Relaxed structures: ZnGa2Te4

In ZnGa2Te4, every Te atom was replaced by S or Se. Each began in the structure of ZnGa2Te4, and the atoms and the lattice relaxed within its symmetry.

ZnGa2Te4 (I-4), relaxed in PBE (Quantum ESPRESSO):
{"group": "I-4", "cell": {"a": 6.055, "c": 12.003}, "sites": [["Ga", "2b", 0, 0, 0.5], ["Ga", "2d", 0, 0.5, 0.75], ["Te", "8g", 0.2317, 0.2655, 0.3661], ["Zn", "2a", 0, 0, 0]]}
